Relaxed structures: In2GaAlTe4

In In2GaAlTe4, one In atom in 8 was replaced by Cd or Pb. All runs used one cell of 32 atoms, in which the atoms and the lattice relaxed.

In2GaAlTe4 (I-42m), relaxed in r2SCAN (our DFT code):
{"group": "I-42m", "cell": {"a": 8.58, "c": 6.768}, "sites": [["Al", "2b", 0, 0, 0.5], ["Ga", "2a", 0, 0, 0], ["In", "4c", 0, 0.5, 0], ["Te", "8i", 0.1678, 0.1678, 0.2508]]}

In2GaAlTe4 (I-42m), relaxed in PBEsol (our DFT code):
{"group": "I-42m", "cell": {"a": 8.314, "c": 6.667}, "sites": [["Al", "2b", 0, 0, 0.5], ["Ga", "2a", 0, 0, 0], ["In", "4c", 0, 0.5, 0], ["Te", "8i", 0.1751, 0.1751, 0.2506]]}

In2GaAlTe4 (I-42m), relaxed in r2SCAN+rVV10 (our DFT code):
{"group": "I-42m", "cell": {"a": 8.459, "c": 6.727}, "sites": [["Al", "2b", 0, 0, 0.5], ["Ga", "2a", 0, 0, 0], ["In", "4c", 0, 0.5, 0], ["Te", "8i", 0.1704, 0.1704, 0.2506]]}

In2GaAlTe4 (I-42m), relaxed in optB88-vdW (CP2K):
{"group": "I-42m", "cell": {"a": 8.625, "c": 6.881}, "sites": [["Al", "2b", 0, 0, 0.5], ["Ga", "2a", 0, 0, 0], ["In", "4c", 0, 0.5, 0], ["Te", "8i", 0.1694, 0.1694, 0.2537]]}

Cd substituting for In in In2GaAlTe4 (I-42m), 1 in 8, relaxed in r2SCAN (our DFT code) (doubtful: the cell's symmetry or starting geometry may have kept it from a lower structure):
{"group": "F222", "cell": {"a": 13.562, "b": 17.019, "c": 17.028}, "sites": [["Al", "8f", 0, 0.2482, 0.5], ["Al", "8i", 0.25, 0.0011, 0.25], ["Cd", "4b", 0, 0, 0.5], ["Ga", "8g", 0, 0, 0.2516], ["Ga", "8h", 0.25, 0.25, 0.5014], ["In", "4a", 0, 0, 0], ["In", "4c", 0.25, 0.25, 0.25], ["In", "4d", 0.25, 0.25, 0.75], ["In", "8e", 0.2386, 0, 0.5], ["In", "8j", 0.0001, 0.25, 0.75], ["Te", "16k", 0.1241, 0.1668, 0.0838], ["Te", "16k", 0.1246, 0.1638, 0.585], ["Te", "16k", 0.1249, 0.0838, 0.8334], ["Te", "16k", 0.1253, 0.085, 0.3359]]}

Cd substituting for In in In2GaAlTe4 (I-42m), 1 in 8, relaxed in PBEsol (our DFT code) (doubtful: the cell's symmetry or starting geometry may have kept it from a lower structure):
{"group": "F222", "cell": {"a": 13.372, "b": 16.474, "c": 16.482}, "sites": [["Al", "8f", 0, 0.2479, 0.5], ["Al", "8i", 0.25, 0.0021, 0.25], ["Cd", "4b", 0, 0, 0.5], ["Ga", "8g", 0, 0, 0.2519], ["Ga", "8h", 0.25, 0.25, 0.5026], ["In", "4a", 0, 0, 0], ["In", "4c", 0.25, 0.25, 0.25], ["In", "4d", 0.25, 0.25, 0.75], ["In", "8e", 0.2426, 0, 0.5], ["In", "8j", 0.0001, 0.25, 0.75], ["Te", "16k", 0.1242, 0.1596, 0.589], ["Te", "16k", 0.1245, 0.163, 0.087], ["Te", "16k", 0.1249, 0.089, 0.3401], ["Te", "16k", 0.1251, 0.0871, 0.8372]]}

Cd substituting for In in In2GaAlTe4 (I-42m), 1 in 8, relaxed in r2SCAN+rVV10 (our DFT code) (doubtful: the cell's symmetry or starting geometry may have kept it from a lower structure):
{"group": "F222", "cell": {"a": 13.495, "b": 16.773, "c": 16.781}, "sites": [["Al", "8f", 0, 0.2482, 0.5], ["Al", "8i", 0.25, 0.0014, 0.25], ["Cd", "4b", 0, 0, 0.5], ["Ga", "8g", 0, 0, 0.2516], ["Ga", "8h", 0.25, 0.25, 0.5018], ["In", "4a", 0, 0, 0], ["In", "4c", 0.25, 0.25, 0.25], ["In", "4d", 0.25, 0.25, 0.75], ["In", "8e", 0.2396, 0, 0.5], ["In", "8j", 0.0001, 0.25, 0.75], ["Te", "16k", 0.1243, 0.1653, 0.0849], ["Te", "16k", 0.1245, 0.1624, 0.5864], ["Te", "16k", 0.1249, 0.085, 0.8349], ["Te", "16k", 0.1251, 0.0864, 0.3372]]}

Cd substituting for In in In2GaAlTe4 (I-42m), 1 in 8, relaxed in optB88-vdW (CP2K) (doubtful: the cell's symmetry or starting geometry may have kept it from a lower structure):
{"group": "F222", "cell": {"a": 13.78, "b": 17.134, "c": 17.15}, "sites": [["Al", "8f", 0, 0.2485, 0.5], ["Al", "8i", 0.25, 0.0016, 0.25], ["Cd", "4b", 0, 0, 0.5], ["Ga", "8g", 0, 0, 0.2502], ["Ga", "8h", 0.25, 0.25, 0.5005], ["In", "4a", 0, 0, 0], ["In", "4c", 0.25, 0.25, 0.25], ["In", "4d", 0.25, 0.25, 0.75], ["In", "8e", 0.2395, 0, 0.5], ["In", "8j", 0.0004, 0.25, 0.75], ["Te", "16k", 0.1225, 0.1657, 0.0848], ["Te", "16k", 0.1233, 0.1636, 0.5855], ["Te", "16k", 0.1262, 0.086, 0.3358], ["Te", "16k", 0.1271, 0.0843, 0.8348]]}

Pb substituting for In in In2GaAlTe4 (I-42m), 1 in 8, relaxed in r2SCAN (our DFT code) (doubtful: the cell's symmetry or starting geometry may have kept it from a lower structure):
{"group": "F222", "cell": {"a": 13.4, "b": 17.233, "c": 17.247}, "sites": [["Al", "8f", 0, 0.2481, 0], ["Al", "8i", 0.25, 0.0014, 0.75], ["Ga", "8g", 0, 0, 0.2477], ["Ga", "8h", 0.25, 0.25, 0.0017], ["In", "4a", 0, 0, 0], ["In", "4c", 0.25, 0.25, 0.25], ["In", "4d", 0.25, 0.25, 0.75], ["In", "8e", 0.2397, 0, 0], ["In", "8j", 0, 0.25, 0.25], ["Pb", "4b", 0, 0, 0.5], ["Te", "16k", 0.1233, 0.1656, 0.5826], ["Te", "16k", 0.1239, 0.0825, 0.3343], ["Te", "16k", 0.1247, 0.1657, 0.0847], ["Te", "16k", 0.1259, 0.0846, 0.8345]]}

Pb substituting for In in In2GaAlTe4 (I-42m), 1 in 8, relaxed in PBEsol (our DFT code) (doubtful: the cell's symmetry or starting geometry may have kept it from a lower structure):
{"group": "F222", "cell": {"a": 13.266, "b": 16.686, "c": 16.699}, "sites": [["Al", "8f", 0, 0.2478, 0], ["Al", "8i", 0.25, 0.0016, 0.75], ["Ga", "8g", 0, 0, 0.2474], ["Ga", "8h", 0.25, 0.25, 0.0017], ["In", "4a", 0, 0, 0], ["In", "4c", 0.25, 0.25, 0.25], ["In", "4d", 0.25, 0.25, 0.75], ["In", "8e", 0.2416, 0, 0], ["In", "8j", 0, 0.25, 0.75], ["Pb", "4b", 0, 0, 0.5], ["Te", "16k", 0.1232, 0.1622, 0.5862], ["Te", "16k", 0.124, 0.086, 0.3377], ["Te", "16k", 0.1247, 0.1621, 0.0884], ["Te", "16k", 0.1258, 0.0883, 0.838]]}

Pb substituting for In in In2GaAlTe4 (I-42m), 1 in 8, relaxed in r2SCAN+rVV10 (our DFT code) (doubtful: the cell's symmetry or starting geometry may have kept it from a lower structure):
{"group": "F222", "cell": {"a": 13.329, "b": 16.997, "c": 17.011}, "sites": [["Al", "8f", 0, 0.248, 0], ["Al", "8i", 0.25, 0.0014, 0.75], ["Ga", "8g", 0, 0, 0.2475], ["Ga", "8h", 0.25, 0.25, 0.0016], ["In", "4a", 0, 0, 0], ["In", "4c", 0.25, 0.25, 0.25], ["In", "4d", 0.25, 0.25, 0.75], ["In", "8e", 0.2401, 0, 0], ["In", "8j", 0, 0.25, 0.75], ["Pb", "4b", 0, 0, 0.5], ["Te", "16k", 0.1233, 0.1645, 0.584], ["Te", "16k", 0.1239, 0.0839, 0.3354], ["Te", "16k", 0.1248, 0.1644, 0.0859], ["Te", "16k", 0.1259, 0.0859, 0.8357]]}

Pb substituting for In in In2GaAlTe4 (I-42m), 1 in 8, relaxed in optB88-vdW (CP2K) (doubtful: the cell's symmetry or starting geometry may have kept it from a lower structure):
{"group": "F222", "cell": {"a": 13.678, "b": 17.296, "c": 17.311}, "sites": [["Al", "8f", 0, 0.2483, 0], ["Al", "8i", 0.25, 0.0018, 0.75], ["Ga", "8g", 0, 0, 0.2494], ["Ga", "8h", 0.25, 0.25, 0.0004], ["In", "4a", 0, 0, 0], ["In", "4c", 0.25, 0.25, 0.25], ["In", "4d", 0.25, 0.25, 0.75], ["In", "8e", 0.2413, 0, 0], ["In", "8j", 0.0003, 0.25, 0.25], ["Pb", "4b", 0, 0, 0.5], ["Te", "16k", 0.1212, 0.1647, 0.5842], ["Te", "16k", 0.1234, 0.1651, 0.0851], ["Te", "16k", 0.1263, 0.0837, 0.3354], ["Te", "16k", 0.1266, 0.0854, 0.8347]]}
